Crystal record: BaAs2V2O8 (R-3)

The starting structure is that of BaNi2As2O8 (R-3), with Ni replaced by V.

VASP relaxed the atoms and the lattice in PBE+U, with PBE PAW potentials (O, V_pv, As, Ba_sv_GW), a 520 eV cutoff, Gaussian smearing of 0.05 eV, U = 3.25 eV on V d and 5×5×5 k-points along the computed cell's own vectors. r2SCAN was run once at that geometry, with no U, from the same starting spins. The spins are collinear and spin–orbit coupling is left out, so no moment has an orbital part. An atom's moment is the part within a sphere round it, so the atoms' moments needn't add up to the cell's. In a test, such moments on V to Ni lay typically 0.2 to 0.4 μB from measured ordered moments. In a test, a search of spin orders like the one below ended with antiparallel spins for three in four known antiferromagnets, and with parallel ones for seven in eight ferromagnets.

Computing times, on virtual CPUs of a shared Intel Xeon server
Method | k-points | Work | Runs | Total CPU time
PBE+U (VASP) | 5×5×5 | 1 cell of 13 atoms, relaxed | 8 | 2.9 h
r2SCAN (VASP) | 5×5×5 | 1 cell of 13 atoms, fixed geometry | 1 | 14 min
A total includes any relaxation, mostly from another method's geometry, and further runs for band edges, spin states, other properties or references, whose cells and meshes can differ.

The PBE+U formation energy is against the pure elements, each relaxed by the same method but with no U on V. It includes the fitted corrections of Wang et al. (2021) that the Materials Project uses: −0.687 eV for each O and −1.700 eV for each V. In a test on known compounds, such values lay typically 0.05 eV per atom from measured enthalpies, and over 0.18 in one case of ten. It doesn't show whether the crystal is stable against other compounds.

Property | Method and value
Net spin moment of the 13-atom cell | PBE+U gives 0.00 μB, r2SCAN gives 0.00 μB
Formation energy | PBE+U gives −2.255 eV/atom
Volume | PBE+U gives 14.09 Å³ per atom

In PBE+U the state given has antiparallel spins that cancel, and a gap at the computed k-points. Its spins started with sizes of 3 μB on V. The crystal was first relaxed from a start with parallel spins, and two other patterns of signs were then tried at that geometry. The lower lay 200 meV per atom of V below the first state, so it was relaxed in its turn and is the one given. The first had parallel spins, with a net moment of 6.00 μB for this cell. An order that wasn't tried may lie lower. The relaxation kept the symmetry of the atoms and their starting spins. Any distortions of under 0.02 Å were then averaged out.

The crystal is trigonal (R-3). Its 13-atom cell in extended XYZ format, in Å:
13
Lattice="-5.1061 0 0 2.553 -4.422 0 2.553 1.474 8.1126" pbc="T T T"
O 0 0 3.531
O 0 -2.948 4.582
O -0.873 -1.538 6.818
O 1.768 0.013 6.818
O 1.657 -2.897 6.818
O 0.873 -1.41 1.294
O -1.768 -2.961 1.294
O -1.657 -0.051 1.294
V 0 -2.948 0.053
V 0 0 8.06
As 0 -2.948 6.275
As 0 0 1.837
Ba 2.553 -1.474 4.056

Spin moments in μB, in the same order of atoms:
PBE+U: 0.00 0.00 0.00 0.00 0.00 0.00 0.00 0.00 2.62 −2.62 0.00 0.00 0.00
r2SCAN: 0.00 0.00 0.00 0.00 0.00 0.00 0.00 0.00 2.49 −2.49 0.00 0.00 0.00